Relaxed structures: GaAl3PAs3

A uniaxial stress strained GaAl3PAs3 along [010]. Positive strain is tensile. Indices refer to the conventional cell of the ordered crystal (Cm). The atoms and the rest of the lattice relaxed, so that the only stress is the imposed one.

GaAl3PAs3 (Cm), -0.8% uniaxial strain along [010], relaxed in PBE (VASP):
{"group": "Cm", "cell": {"a": 13.323, "b": 3.986, "c": 6.968, "beta": 99.92}, "sites": [["Al", "2a", 0.0024, 0.5, 0.5083], ["Al", "2a", 0.2445, 0, 0.748], ["Al", "2a", 0.2516, 0.5, 0.2498], ["As", "2a", 0.0632, 0.5, 0.1892], ["As", "2a", 0.3113, 0.5, 0.9346], ["As", "2a", 0.3137, 0, 0.4412], ["Ga", "2a", 0.001, 0, 0.9924], ["P", "2a", 0.0622, 0, 0.6864]]}

GaAl3PAs3 (Cm), +0.8% uniaxial strain along [010], relaxed in PBE (VASP):
{"group": "Cm", "cell": {"a": 13.302, "b": 4.05, "c": 6.934, "beta": 100.26}, "sites": [["Al", "2a", 0.248, 0, 0.7492], ["Al", "2a", 0.2552, 0.5, 0.2512], ["Al", "2a", 0.4973, 0, 0.4908], ["As", "2a", 0.1865, 0.5, 0.5596], ["As", "2a", 0.1891, 0, 0.0664], ["As", "2a", 0.437, 0, 0.8114], ["Ga", "2a", 0.4988, 0.5, 0.0068], ["P", "2a", 0.4381, 0.5, 0.3145]]}

GaAl3PAs3 (Cm), +1.6% uniaxial strain along [010], relaxed in PBE (VASP):
{"group": "Cm", "cell": {"a": 13.291, "b": 4.082, "c": 6.916, "beta": 100.44}, "sites": [["Al", "2a", 0.2478, 0, 0.7487], ["Al", "2a", 0.2551, 0.5, 0.2508], ["Al", "2a", 0.4971, 0, 0.4904], ["As", "2a", 0.1867, 0.5, 0.56], ["As", "2a", 0.1893, 0, 0.0669], ["As", "2a", 0.4371, 0, 0.8117], ["Ga", "2a", 0.4987, 0.5, 0.0065], ["P", "2a", 0.4382, 0.5, 0.315]]}

GaAl3PAs3 (Cm), +1.6% uniaxial strain along [010], other dimensions held, relaxed in PBE (VASP):
{"group": "Cm", "cell": {"a": 13.312, "b": 4.082, "c": 6.951, "beta": 100.09}, "sites": [["Al", "2a", 0.2479, 0, 0.7488], ["Al", "2a", 0.2551, 0.5, 0.2508], ["Al", "2a", 0.4972, 0, 0.4905], ["As", "2a", 0.1867, 0.5, 0.5601], ["As", "2a", 0.1893, 0, 0.0668], ["As", "2a", 0.4371, 0, 0.8118], ["Ga", "2a", 0.4987, 0.5, 0.0065], ["P", "2a", 0.4381, 0.5, 0.3148]]}
